Relaxed structures: Tl3In2I5

In Tl3In2I5, every Tl atom was replaced by K, Rb, Ag or Cs. Each began in the structure of Tl3In2I5, and the atoms and the lattice relaxed within its symmetry.

K3In2I5 (C2/m), relaxed in r2SCAN:
{"group": "C2/m", "cell": {"a": 16.545, "b": 4.988, "c": 12.239, "beta": 119.43}, "sites": [["I", "2c", 0, 0, 0.5], ["I", "4i", 0.0997, 0.5, 0.8991], ["I", "4i", 0.1995, 0, 0.3016], ["In", "4i", 0.0997, 0.5, 0.4015], ["K", "2a", 0, 0, 0], ["K", "4i", 0.1995, 0, 0.7983]]}

Rb3In2I5 (C2/m), relaxed in PBEsol:
{"group": "C2/m", "cell": {"a": 16.645, "b": 5.033, "c": 12.255, "beta": 119.3}, "sites": [["I", "2c", 0, 0, 0.5], ["I", "4i", 0.0966, 0.5, 0.8886], ["I", "4i", 0.1942, 0, 0.3159], ["In", "4i", 0.0965, 0.5, 0.4054], ["Rb", "2a", 0, 0, 0], ["Rb", "4i", 0.2056, 0, 0.7942]]}

Rb3In2I5 (C2/m), relaxed in r2SCAN:
{"group": "C2/m", "cell": {"a": 16.961, "b": 5.13, "c": 12.492, "beta": 119.28}, "sites": [["I", "2c", 0, 0, 0.5], ["I", "4i", 0.0977, 0.5, 0.8917], ["I", "4i", 0.1956, 0, 0.3131], ["In", "4i", 0.0975, 0.5, 0.4042], ["Rb", "2a", 0, 0, 0], ["Rb", "4i", 0.2039, 0, 0.7948]]}

Ag3In2I5 (C2/m), unstable to distortion according to a learned potential, relaxed in PBEsol:
{"group": "C2/m", "cell": {"a": 14.27, "b": 4.312, "c": 11.748, "beta": 121.87}, "sites": [["Ag", "2a", 0, 0, 0], ["Ag", "4i", 0.182, 0, 0.8062], ["I", "2c", 0, 0, 0.5], ["I", "4i", 0.0933, 0.5, 0.8888], ["I", "4i", 0.2002, 0, 0.239], ["In", "4i", 0.1285, 0.5, 0.4058]]}

Ag3In2I5 (C2/m), unstable to distortion according to a learned potential, relaxed in r2SCAN:
{"group": "C2/m", "cell": {"a": 14.809, "b": 4.416, "c": 12.033, "beta": 122.02}, "sites": [["Ag", "2a", 0, 0, 0], ["Ag", "4i", 0.1908, 0, 0.8133], ["I", "2c", 0, 0, 0.5], ["I", "4i", 0.0953, 0.5, 0.8848], ["I", "4i", 0.1957, 0, 0.2369], ["In", "4i", 0.1208, 0.5, 0.4032]]}

Cs3In2I5 (C2/m), relaxed in r2SCAN:
{"group": "C2/m", "cell": {"a": 17.524, "b": 5.295, "c": 12.774, "beta": 119.18}, "sites": [["Cs", "2a", 0, 0, 0], ["Cs", "4i", 0.2107, 0, 0.7899], ["I", "2c", 0, 0, 0.5], ["I", "4i", 0.094, 0.5, 0.8789], ["I", "4i", 0.1884, 0, 0.3254], ["In", "4i", 0.0941, 0.5, 0.407]]}

K3In2I5 (C2/m), held on the lattice of Tl3In2I5, relaxed in HSE06:
{"group": "C2/m", "cell": {"a": 16.603, "b": 5.006, "c": 12.256, "beta": 119.48}, "sites": [["I", "2c", 0, 0, 0.5], ["I", "4i", 0.0998, 0.5, 0.8991], ["I", "4i", 0.1995, 0, 0.3017], ["In", "4i", 0.0995, 0.5, 0.4012], ["K", "2a", 0, 0, 0], ["K", "4i", 0.1996, 0, 0.7984]]}

K3In2I5 (C2/m), held on the lattice of Tl3In2I5, relaxed in PBEsol:
{"group": "C2/m", "cell": {"a": 16.073, "b": 4.846, "c": 11.865, "beta": 119.48}, "sites": [["I", "2c", 0, 0, 0.5], ["I", "4i", 0.0993, 0.5, 0.8972], ["I", "4i", 0.1983, 0, 0.3043], ["In", "4i", 0.0986, 0.5, 0.4022], ["K", "2a", 0, 0, 0], ["K", "4i", 0.201, 0, 0.7978]]}

K3In2I5 (C2/m), held on the lattice of Tl3In2I5, relaxed in r2SCAN:
{"group": "C2/m", "cell": {"a": 16.47, "b": 4.967, "c": 12.158, "beta": 119.48}, "sites": [["I", "2c", 0, 0, 0.5], ["I", "4i", 0.0998, 0.5, 0.8992], ["I", "4i", 0.1994, 0, 0.3013], ["In", "4i", 0.0996, 0.5, 0.4014], ["K", "2a", 0, 0, 0], ["K", "4i", 0.1995, 0, 0.7984]]}
